Relaxed structures: GeBiSbTe4

In GeBiSbTe4, every Te atom was replaced by S or Se. Each began in the structure of GeBiSbTe4, and the atoms and the lattice relaxed within its symmetry.

GeBiSbS4 (R3m), relaxed in rev-vdW-DF2 (VASP):
{"group": "R3m", "cell": {"a": 3.532, "c": 44.361}, "sites": [["Bi", "3a", 0, 0, 0.131], ["Ge", "3a", 0, 0, 0.9999], ["S", "3a", 0, 0, 0.3021], ["S", "3a", 0, 0, 0.4245], ["S", "3a", 0, 0, 0.5746], ["S", "3a", 0, 0, 0.6977], ["Sb", "3a", 0, 0, 0.8702]]}

GeBiSbSe4 (R3m), relaxed in rev-vdW-DF2 (VASP):
{"group": "R3m", "cell": {"a": 4.003, "c": 38.335}, "sites": [["Bi", "3a", 0, 0, 0.8642], ["Ge", "3a", 0, 0, 0.0008], ["Sb", "3a", 0, 0, 0.1315], ["Se", "3a", 0, 0, 0.2977], ["Se", "3a", 0, 0, 0.4216], ["Se", "3a", 0, 0, 0.5751], ["Se", "3a", 0, 0, 0.7091]]}
